Relaxed structures: Ni3Fe

The amount of In in Ni3Fe was varied, by putting it in place of one Ni atom in cells of 32, 16 and 8 atoms. In each cell the atoms and the lattice relaxed.

In substituting for Ni in Ni3Fe (Pm-3m), 4.17% In, spin-polarized, relaxed in PBEsol:
{"group": "P4/mmm", "cell": {"a": 7.061, "c": 6.996}, "sites": [["Fe", "4j", 0.2615, 0.2615, 0], ["Fe", "4k", 0.2501, 0.2501, 0.5], ["In", "1a", 0, 0, 0], ["Ni", "1b", 0, 0, 0.5], ["Ni", "1c", 0.5, 0.5, 0], ["Ni", "1d", 0.5, 0.5, 0.5], ["Ni", "2e", 0, 0.5, 0.5], ["Ni", "2f", 0, 0.5, 0], ["Ni", "8s", 0, 0.258, 0.2562], ["Ni", "8t", 0.2507, 0.5, 0.2523]]}

In substituting for Ni in Ni3Fe (Pm-3m), 8.33% In, spin-polarized, relaxed in PBEsol:
{"group": "I4/mmm", "cell": {"a": 7.151, "c": 7.014}, "sites": [["Fe", "8h", 0.2387, 0.2387, 0.5], ["In", "2a", 0, 0, 0], ["Ni", "2b", 0, 0, 0.5], ["Ni", "4c", 0, 0.5, 0], ["Ni", "16n", 0, 0.2578, 0.2542]]}

In substituting for Ni in Ni3Fe (Pm-3m), 16.7% In, spin-polarized, relaxed in PBEsol:
{"group": "I4/mmm", "cell": {"a": 5.175, "c": 7.051}, "sites": [["Fe", "4c", 0, 0.5, 0], ["In", "2b", 0, 0, 0.5], ["Ni", "2a", 0, 0, 0], ["Ni", "8f", 0.25, 0.25, 0.25]]}

In substituting for Ni in Ni3Fe (Pm-3m), 16.7% In, spin-polarized, relaxed in HSE06 (doubtful):
{"group": "I4/mmm", "cell": {"a": 5.323, "c": 7.152}, "sites": [["Fe", "4c", 0, 0.5, 0], ["In", "2b", 0, 0, 0.5], ["Ni", "2a", 0, 0, 0], ["Ni", "8f", 0.25, 0.25, 0.25]]}

In substituting for Ni in Ni3Fe (Pm-3m), 16.7% In, spin-polarized, relaxed in HSE12s (doubtful):
{"group": "I4/mmm", "cell": {"a": 5.325, "c": 7.513}, "sites": [["Fe", "4c", 0, 0.5, 0], ["In", "2b", 0, 0, 0.5], ["Ni", "2a", 0, 0, 0], ["Ni", "8f", 0.25, 0.25, 0.25]]}
